Relaxed structures: NbWS2Se2

The amount of Cl in NbWS2Se2 was varied, by putting it in place of one Se atom (next to 1 Nb and 2 W) in cells of 24 and 12 atoms. In each cell the atoms and the lattice relaxed.

Cl substituting for Se (next to 1 Nb and 2 W) in NbWS2Se2 (Pmm2), 12.5% Cl, relaxed in PBE+D3(BJ) (GPAW):
24
Lattice="-6.546 0 0 3.273 -0.0009 5.6711 0 12.2748 -0.002" pbc="T T T"
Nb 0 0.002 0.962
Se -3.273 4.428 0.957
Cl 0 4.57 0.975
Se -3.273 7.83 0.969
Se 0 7.793 0.965
Nb -3.273 12.273 0.96
S -4.907 1.56 1.917
S -1.639 1.56 1.917
W -4.874 6.132 1.931
W -1.672 6.132 1.931
S -4.911 10.715 1.914
S -1.635 10.715 1.914
Se -1.632 4.388 3.765
Se 1.632 4.388 3.765
Se -1.646 7.866 3.758
Se 1.646 7.866 3.758
W -1.638 12.272 3.759
W 1.638 12.272 3.759
S -3.273 1.531 4.693
S 0 1.528 4.694
Nb -3.273 6.127 4.674
Nb 0 6.13 4.703
S -3.273 10.743 4.694
S 0 10.743 4.692

Cl substituting for Se (next to 1 Nb and 2 W) in NbWS2Se2 (Pmm2), 25% Cl, relaxed in PBE+D3(BJ) (GPAW):
12
Lattice="-3.266 0 0 0 -0.003 -5.6516 0 -12.2595 -0.0064" pbc="T T T"
Nb 0 -12.26 -4.708
Cl 0 -7.741 -4.68
Se 0 -4.455 -4.672
S -1.633 -10.696 -3.759
S -1.633 -1.56 -3.752
W -1.633 -6.143 -3.74
Se -1.633 -7.882 -1.896
Se -1.633 -4.425 -1.909
W -1.633 -0.001 -1.912
S 0 -10.726 -0.991
S 0 -1.533 -0.982
Nb 0 -6.154 -0.947
